Cubic Er4FeNi6Ga6 from first principles

The starting structure is that of Tb4FeGa6Ge6 (Im-3m), with Tb replaced by Er, and Ge replaced by Ni.

VASP relaxed the atoms and the lattice in PBE, with PBE PAW potentials (Fe_pv, Ni_pv, Ga_d, Er_3), a 520 eV cutoff, Gaussian smearing of 0.1 eV and 5×5×5 k-points along the computed cell's own vectors. The spins are collinear and spin–orbit coupling is left out, so no moment has an orbital part. An atom's moment is the part within a sphere round it, so the atoms' moments needn't add up to the cell's. In a test, such moments on V to Ni lay typically 0.2 to 0.4 μB from measured ordered moments.

Computing times, on virtual CPUs of a shared Intel Xeon server
Method | k-points | Work | Runs | Total CPU time
PBE (VASP) | 5×5×5 | 1 cell of 17 atoms, relaxed | 2 | 44 min
A total includes any relaxation, mostly from another method's geometry, and further runs for band edges, spin states, other properties or references, whose cells and meshes can differ.

A machine-learned potential finds that the relaxed structure, once disturbed, distorts and gains about 34 meV per atom or more. The 4f electrons of Er are frozen in the core, as in Er³⁺, so no computed moment includes theirs. By Hund's rules the free ion has 9 μB, from spin and orbit together, and a crystal's field can lower that. The PBE formation energy is against the pure elements, each relaxed by the same method, and has no fitted corrections. In a test on known compounds, such values lay typically 0.05 eV per atom from measured enthalpies, and over 0.18 in one case of ten. It doesn't show whether the crystal is stable against other compounds.

The crystal is cubic, Im-3m (No. 229), with a = 8.258 Å. These and the sites are of the conventional cell, and the computed one has 17 atoms.

Element | Site | Position | Spin moment in PBE, without the 4f electrons of Er (μB)
Fe | 2a | 0, 0, 0 | 3.02
Ni | 12e | 0, 0, 0.3181 | 0.14
Ga | 12d | 0, 1/4, 1/2 | 0.00
Er | 8c | 1/4, 1/4, 1/4 | −0.05

Property | Method and value
Net spin moment of the 17-atom cell, without the 4f electrons of Er | PBE gives 3.43 μB
Formation energy | PBE gives −0.329 eV/atom
Volume | PBE gives 16.56 Å³ per atom

In PBE the state given has parallel spins, and no gap or one of under 0.1 eV. Its spins started with sizes of 3 μB on Fe and 1.5 μB on Ni. The crystal was relaxed from a start with parallel spins. No other order was tried, so the true one is left open. The relaxation kept the symmetry of the atoms and their starting spins. Any distortions of under 0.02 Å were then averaged out.